Relaxed structures: Mg2AuZn3

One point defect at a time was put into Mg2AuZn3: Mg vacancy (next to 4 Au, 2 Mg and 8 Zn); Au-on-Mg antisite (next to 2 Au, 2 Mg and 10 Zn). The perfect cell has 36 atoms. Its lattice was held, and the atoms relaxed.

Mg2AuZn3 (Fmmm), relaxed in r2SCAN:
{"group": "Fmmm", "cell": {"a": 5.999, "b": 8.771, "c": 15.275}, "sites": [["Au", "8i", 0, 0, 0.3337], ["Mg", "8f", 0.25, 0.25, 0.25], ["Mg", "8g", 0.2475, 0, 0.5], ["Zn", "8i", 0, 0, 0.1644], ["Zn", "16m", 0, 0.2463, 0.0816]]}

Mg2AuZn3 (Fmmm), relaxed in PBEsol:
{"group": "Fmmm", "cell": {"a": 5.95, "b": 8.746, "c": 15.236}, "sites": [["Au", "8i", 0, 0, 0.1662], ["Mg", "8f", 0.25, 0.25, 0.25], ["Mg", "8g", 0.2475, 0, 0], ["Zn", "8i", 0, 0, 0.3355], ["Zn", "16m", 0, 0.2462, 0.4185]]}

A neutral Mg vacancy (next to 4 Au, 2 Mg and 8 Zn) in Mg2AuZn3 (Fmmm), 36-atom cell, relaxed in r2SCAN:
{"group": "F222", "cell": {"a": 8.771, "b": 15.275, "c": 17.996}, "sites": [["Au", "8f", 0, 0.1659, 0], ["Au", "16k", 0.007, 0.1644, 0.3375], ["Mg", "4c", 0.25, 0.25, 0.25], ["Mg", "8g", 0, 0, 0.0834], ["Mg", "8g", 0, 0, 0.2522], ["Mg", "8g", 0, 0, 0.4169], ["Mg", "8h", 0.25, 0.25, 0.0808], ["Mg", "8h", 0.25, 0.25, 0.5932], ["Zn", "8f", 0, 0.1654, 0.5], ["Zn", "16k", 0.0088, 0.1686, 0.8187], ["Zn", "16k", 0.2386, 0.0815, 0.166], ["Zn", "16k", 0.2471, 0.0819, 0.5001], ["Zn", "16k", 0.2491, 0.0833, 0.8304]]}

A neutral Mg vacancy (next to 4 Au, 2 Mg and 8 Zn) in Mg2AuZn3 (Fmmm), 36-atom cell, relaxed in PBEsol:
{"group": "F222", "cell": {"a": 8.746, "b": 15.236, "c": 17.851}, "sites": [["Au", "8f", 0, 0.1659, 0.5], ["Au", "16k", 0.0075, 0.1641, 0.8378], ["Mg", "4d", 0.25, 0.25, 0.75], ["Mg", "8g", 0, 0, 0.0831], ["Mg", "8g", 0, 0, 0.2477], ["Mg", "8g", 0, 0, 0.4166], ["Mg", "8h", 0.25, 0.25, 0.0937], ["Mg", "8h", 0.25, 0.25, 0.5806], ["Zn", "8f", 0, 0.1655, 0], ["Zn", "16k", 0.0088, 0.1689, 0.3187], ["Zn", "16k", 0.238, 0.0814, 0.6658], ["Zn", "16k", 0.2469, 0.0819, 0.0007], ["Zn", "16k", 0.2491, 0.0834, 0.33]]}

A neutral Au-on-Mg antisite (next to 2 Au, 2 Mg and 10 Zn) in Mg2AuZn3 (Fmmm), 36-atom cell, relaxed in r2SCAN:
{"group": "Fmm2", "cell": {"a": 8.771, "b": 15.275, "c": 17.996}, "sites": [["Au", "4a", 0, 0, 0.0893], ["Au", "8c", 0, 0.1655, 0.331], ["Au", "8c", 0, 0.1662, 0.6647], ["Au", "8c", 0, 0.171, 0.9991], ["Mg", "4a", 0, 0, 0.2491], ["Mg", "4a", 0, 0, 0.4158], ["Mg", "4a", 0, 0, 0.5842], ["Mg", "4a", 0, 0, 0.75], ["Mg", "4a", 0, 0, 0.923], ["Mg", "8b", 0.25, 0.25, 0.0826], ["Mg", "8b", 0.25, 0.25, 0.2491], ["Mg", "8b", 0.25, 0.25, 0.416], ["Zn", "8c", 0, 0.1614, 0.4992], ["Zn", "8c", 0, 0.1642, 0.1629], ["Zn", "8c", 0, 0.1648, 0.8351], ["Zn", "16e", 0.2455, 0.0816, 0.8337], ["Zn", "16e", 0.2464, 0.0817, 0.1658], ["Zn", "16e", 0.2495, 0.0816, 0.0028]]}

A neutral Au-on-Mg antisite (next to 2 Au, 2 Mg and 10 Zn) in Mg2AuZn3 (Fmmm), 36-atom cell, relaxed in PBEsol:
{"group": "Fmm2", "cell": {"a": 8.746, "b": 15.236, "c": 17.851}, "sites": [["Au", "4a", 0, 0, 0.9115], ["Au", "8c", 0, 0.1653, 0.6694], ["Au", "8c", 0, 0.1661, 0.3349], ["Au", "8c", 0, 0.1706, 0.0006], ["Mg", "4a", 0, 0, 0.0769], ["Mg", "4a", 0, 0, 0.2498], ["Mg", "4a", 0, 0, 0.4157], ["Mg", "4a", 0, 0, 0.5843], ["Mg", "4a", 0, 0, 0.7511], ["Mg", "8b", 0.25, 0.25, 0.084], ["Mg", "8b", 0.25, 0.25, 0.2509], ["Mg", "8b", 0.25, 0.25, 0.4174], ["Zn", "8c", 0, 0.1616, 0.5013], ["Zn", "8c", 0, 0.1643, 0.8372], ["Zn", "8c", 0, 0.165, 0.165], ["Zn", "16e", 0.2453, 0.0816, 0.166], ["Zn", "16e", 0.2461, 0.0816, 0.8343], ["Zn", "16e", 0.2498, 0.0815, 0.9969]]}
